Cs3NaO8 (C2/m)

This crystal was built from RbO2 (C2/c) by replacing 75% of the Rb by Cs in an ordered pattern, then replacing Rb by Na.

How was it computed?
PBEsol: plane-wave DFT, gave the structure
HSE06: hybrid DFT, at the PBEsol geometry
SevenNet-l3i5: machine-learned potential, relaxed for itself

Computing times, on virtual CPUs of a shared AMD EPYC server
Method | k-points | One run
PBEsol | 7×4×7 | 67 s on 1 CPU
r2SCAN | 7×4×7 | 65 s on 1 CPU
HSE06 | 7×4×7 | 3.8 min on 6 CPUs
SevenNet-l3i5 | n/a | under 1 s on 1 CPU
One run is the wall time to compute the 12-atom cell from scratch, at fixed geometry with those k-points, plus any analysis of its bands, orbitals and charges, which differs between methods.

An atom moved by 1.0 Å as the cell relaxed, so its bonds may not be those that it was built with. HSE06 tends to make a metal's bands too wide and its moments too large, so a GGA is often nearer to measurement. The density of states is a broadened average over interpolated bands, and can be 20% or more from the value at the Fermi level itself. The k-mesh alone can make changes of about 3% in the density of states, so its trend here is hardly resolved.

Where are the atoms?
The crystal is monoclinic (C2/m). Its primitive cell in fractional coordinates:
a, b, c = 4.443, 7.677, 7.382 Å; α, β, γ = 98.5°, 107.51°, 90°
O 0.8769 0.9881 0.5506
O 0.4782 0.4479 0.4565
O 0.5372 0.6016 0.5744
O 0.1736 0.9881 0.5506
O 0.7718 0.3021 0.0435
O 0.0764 0.7619 0.9494
O 0.7128 0.1484 0.9256
O 0.3731 0.7619 0.9494
Cs 0.3581 0.1087 0.2161
Cs 0.8919 0.6413 0.2839
Cs 0.125 0.375 0.75
Na 0.625 0.875 0.75

What does the calculation predict?
Property | Method and value
Formation energy (eV/atom) | PBEsol gives −0.818, SevenNet-l3i5 gives −0.831
Volume per atom (Å³) | PBEsol gives 19.77, SevenNet-l3i5 gives 21.52
Bulk modulus (GPa) | PBEsol gives 24, SevenNet-l3i5 gives 20
Density of states within 0.4 eV of E_F (states/eV per atom) | PBEsol gives 1.27, HSE06 gives 0.65

It has no band gap in PBEsol, and the states at the Fermi level are mainly O p. It has none in HSE06 either.

What is known of its stability?
At 0 K, PBEsol finds no imaginary vibration at the zone centre.